Relaxed structures: NbW2ReS8

Biaxial strain was applied to NbW2ReS8 in the (010) plane. Positive strain is tensile. Indices refer to the conventional cell of the ordered crystal (Pmm2). The atoms and the rest of the lattice relaxed, so that the only stress is the imposed one.

NbW2ReS8 (Pmm2), -0.8% biaxial strain in the (010) plane, relaxed in r2SCAN+D3(BJ) (VASP):
{"group": "Pmm2", "cell": {"a": 3.21, "b": 12.006, "c": 5.509}, "sites": [["Nb", "1c", 0.5, 0, 0.3311], ["Re", "1b", 0, 0.5, 0.1602], ["S", "2g", 0, 0.1316, 0.1633], ["S", "2g", 0, 0.3703, 0.8338], ["S", "2h", 0.5, 0.1292, 0.6725], ["S", "2h", 0.5, 0.3747, 0.3302], ["W", "1a", 0, 0, 0.8364], ["W", "1d", 0.5, 0.5, 0.6726]]}

NbW2ReS8 (Pmm2), -0.8% biaxial strain in the (010) plane, relaxed in rev-vdW-DF2 (VASP):
{"group": "Pmm2", "cell": {"a": 3.203, "b": 11.985, "c": 5.507}, "sites": [["Nb", "1c", 0.5, 0, 0.3311], ["Re", "1b", 0, 0.5, 0.1599], ["S", "2g", 0, 0.1333, 0.1633], ["S", "2g", 0, 0.368, 0.8339], ["S", "2h", 0.5, 0.131, 0.6719], ["S", "2h", 0.5, 0.3723, 0.3309], ["W", "1a", 0, 0, 0.836], ["W", "1d", 0.5, 0.5, 0.6731]]}

NbW2ReS8 (Pmm2), -1.6% biaxial strain in the (010) plane, relaxed in r2SCAN+D3(BJ) (VASP):
{"group": "Pmm2", "cell": {"a": 3.184, "b": 12.024, "c": 5.465}, "sites": [["Nb", "1c", 0.5, 0, 0.3309], ["Re", "1b", 0, 0.5, 0.1598], ["S", "2g", 0, 0.1323, 0.1633], ["S", "2g", 0, 0.3695, 0.834], ["S", "2h", 0.5, 0.1298, 0.672], ["S", "2h", 0.5, 0.3738, 0.3308], ["W", "1a", 0, 0, 0.836], ["W", "1d", 0.5, 0.5, 0.6734]]}

NbW2ReS8 (Pmm2), -1.6% biaxial strain in the (010) plane, relaxed in rev-vdW-DF2 (VASP):
{"group": "Pmm2", "cell": {"a": 3.177, "b": 12.01, "c": 5.463}, "sites": [["Nb", "1c", 0.5, 0, 0.3311], ["Re", "1b", 0, 0.5, 0.1605], ["S", "2g", 0, 0.134, 0.1634], ["S", "2g", 0, 0.3673, 0.8335], ["S", "2h", 0.5, 0.1316, 0.6715], ["S", "2h", 0.5, 0.3708, 0.3315], ["W", "1a", 0, 0, 0.8358], ["W", "1d", 0.5, 0.5, 0.6726]]}

NbW2ReS8 (Pmm2), -2.4% biaxial strain in the (010) plane, relaxed in r2SCAN+D3(BJ) (VASP):
{"group": "Pmm2", "cell": {"a": 3.158, "b": 12.046, "c": 5.421}, "sites": [["Nb", "1c", 0.5, 0, 0.3306], ["Re", "1b", 0, 0.5, 0.16], ["S", "2g", 0, 0.1329, 0.1631], ["S", "2g", 0, 0.3687, 0.8339], ["S", "2h", 0.5, 0.1304, 0.6714], ["S", "2h", 0.5, 0.3725, 0.3317], ["W", "1a", 0, 0, 0.8356], ["W", "1d", 0.5, 0.5, 0.6736]]}

NbW2ReS8 (Pmm2), -2.4% biaxial strain in the (010) plane, relaxed in rev-vdW-DF2 (VASP):
{"group": "Pmm2", "cell": {"a": 3.151, "b": 12.033, "c": 5.419}, "sites": [["Nb", "1c", 0.5, 0, 0.3313], ["Re", "1b", 0, 0.5, 0.1622], ["S", "2g", 0, 0.1346, 0.1637], ["S", "2g", 0, 0.3669, 0.833], ["S", "2h", 0.5, 0.1322, 0.6716], ["S", "2h", 0.5, 0.369, 0.3316], ["W", "1a", 0, 0, 0.836], ["W", "1d", 0.5, 0.5, 0.6706]]}

NbW2ReS8 (Pmm2), -2.4% biaxial strain in the (010) plane, other dimensions held, relaxed in r2SCAN+D3(BJ) (VASP):
{"group": "Pmm2", "cell": {"a": 3.158, "b": 11.99, "c": 5.421}, "sites": [["Nb", "1c", 0.5, 0, 0.3309], ["Re", "1b", 0, 0.5, 0.1601], ["S", "2g", 0, 0.1334, 0.1633], ["S", "2g", 0, 0.3682, 0.8337], ["S", "2h", 0.5, 0.131, 0.6717], ["S", "2h", 0.5, 0.3719, 0.3314], ["W", "1a", 0, 0, 0.8358], ["W", "1d", 0.5, 0.5, 0.673]]}

NbW2ReS8 (Pmm2), -2.4% biaxial strain in the (010) plane, other dimensions held, relaxed in rev-vdW-DF2 (VASP):
{"group": "Pmm2", "cell": {"a": 3.151, "b": 11.969, "c": 5.419}, "sites": [["Nb", "1c", 0.5, 0, 0.3315], ["Re", "1b", 0, 0.5, 0.1627], ["S", "2g", 0, 0.1353, 0.1638], ["S", "2g", 0, 0.3664, 0.833], ["S", "2h", 0.5, 0.1329, 0.6716], ["S", "2h", 0.5, 0.3683, 0.3315], ["W", "1a", 0, 0, 0.836], ["W", "1d", 0.5, 0.5, 0.6701]]}
